Relaxed structures: CoCuAl

Films of CoCuAl with (100) faces were cut to different thicknesses. Each has the bulk's composition, and bare surfaces. Indices refer to the conventional cell of the ordered crystal (P21/m). The in-plane lattice was held at the bulk's, and all atoms relaxed.

CoCuAl (P21/m), spin-polarized, relaxed in r2SCAN:
{"group": "P2_1/m", "cell": {"a": 3.93, "b": 3.07, "c": 6.332, "beta": 106.14}, "sites": [["Al", "2e", 0.1162, 0.75, 0.6921], ["Co", "2e", 0.2518, 0.25, 0.0045], ["Cu", "2e", 0.3955, 0.75, 0.339]]}

The (100) surface of CoCuAl (P21/m), 3.8 Å film, spin-polarized, relaxed in r2SCAN:
6
Lattice="3.0474 0 0 0 6.338 0 0 0 15.736" pbc="T T F"
Al 2.286 4.198 6.483
Co 0.762 6.044 7.004
Cu 2.286 1.755 7.419
Cu 0.762 3.543 8.317
Co 2.286 5.592 8.732
Al 0.762 1.1 9.253

The (100) surface of CoCuAl (P21/m), 3.8 Å film, spin-polarized, relaxed in PBEsol:
6
Lattice="2.9848 0 0 0 6.2804 0 0 0 15.736" pbc="T T F"
Al 2.239 4.169 6.505
Co 0.746 6.007 7.021
Cu 2.239 1.748 7.348
Cu 0.746 3.502 8.388
Co 2.239 5.524 8.715
Al 0.746 1.081 9.231

The (100) surface of CoCuAl (P21/m), 7.7 Å film, spin-polarized, relaxed in PBEsol:
12
Lattice="2.9848 0 0 0 6.2804 0 0 0 19.578" pbc="T T F"
Al 2.239 4.22 6.498
Co 0.746 5.986 7.071
Cu 2.239 1.714 7.279
Cu 0.746 3.442 8.352
Co 2.239 5.427 8.854
Al 0.746 1.016 9.21
Al 2.239 3.204 10.368
Co 0.746 5.073 10.724
Cu 2.239 0.778 11.226
Cu 0.746 2.506 12.299
Co 2.239 4.514 12.507
Al 0.746 0 13.08

The (100) surface of CoCuAl (P21/m), 11.5 Å film, spin-polarized, relaxed in r2SCAN:
18
Lattice="3.0474 0 0 0 6.338 0 0 0 23.4201" pbc="T T F"
Al 2.286 4.259 6.479
Co 0.762 6.034 7.087
Cu 2.286 1.725 7.406
Cu 0.762 3.506 8.31
Co 2.286 5.505 8.888
Al 0.762 1.051 9.273
Al 2.286 3.202 10.283
Co 0.762 5.06 10.781
Cu 2.286 0.711 11.237
Cu 0.762 2.508 12.183
Co 2.286 4.496 12.639
Al 0.762 0.017 13.137
Al 2.286 2.168 14.147
Co 0.762 4.051 14.532
Cu 2.286 6.051 15.11
Cu 0.762 1.493 16.014
Co 2.286 3.523 16.333
Al 0.762 5.298 16.941

The (100) surface of CoCuAl (P21/m), 11.5 Å film, spin-polarized, relaxed in PBEsol:
18
Lattice="2.9848 0 0 0 6.2804 0 0 0 23.4201" pbc="T T F"
Al 2.239 4.201 6.478
Co 0.746 5.945 7.099
Cu 2.239 1.683 7.262
Cu 0.746 3.419 8.309
Co 2.239 5.391 8.896
Al 0.746 0.996 9.19
Al 2.239 3.19 10.325
Co 0.746 5.022 10.78
Cu 2.239 0.724 11.178
Cu 0.746 2.465 12.242
Co 2.239 4.448 12.64
Al 0.746 6.28 13.095
Al 2.239 2.193 14.23
Co 0.746 4.079 14.524
Cu 2.239 6.051 15.111
Cu 0.746 1.506 16.158
Co 2.239 3.525 16.322
Al 0.746 5.269 16.942

The (100) surface of CoCuAl (P21/m), 15.4 Å film, spin-polarized, relaxed in PBEsol:
24
Lattice="2.9848 0 0 0 6.2804 0 0 0 27.2621" pbc="T T F"
Al 2.239 4.217 6.483
Co 0.746 5.962 7.104
Cu 2.239 1.698 7.273
Cu 0.746 3.434 8.313
Co 2.239 5.405 8.904
Al 0.746 1.009 9.198
Al 2.239 3.208 10.324
Co 0.746 5.024 10.8
Cu 2.239 0.73 11.176
Cu 0.746 2.46 12.214
Co 2.239 4.421 12.679
Al 0.746 6.259 13.073
Al 2.239 2.18 14.189
Co 0.746 4.018 14.583
Cu 2.239 5.98 15.048
Cu 0.746 1.429 16.086
Co 2.239 3.415 16.463
Al 0.746 5.232 16.938
Al 2.239 1.15 18.064
Co 0.746 3.035 18.358
Cu 2.239 5.006 18.95
Cu 0.746 0.461 19.989
Co 2.239 2.478 20.158
Al 0.746 4.222 20.779
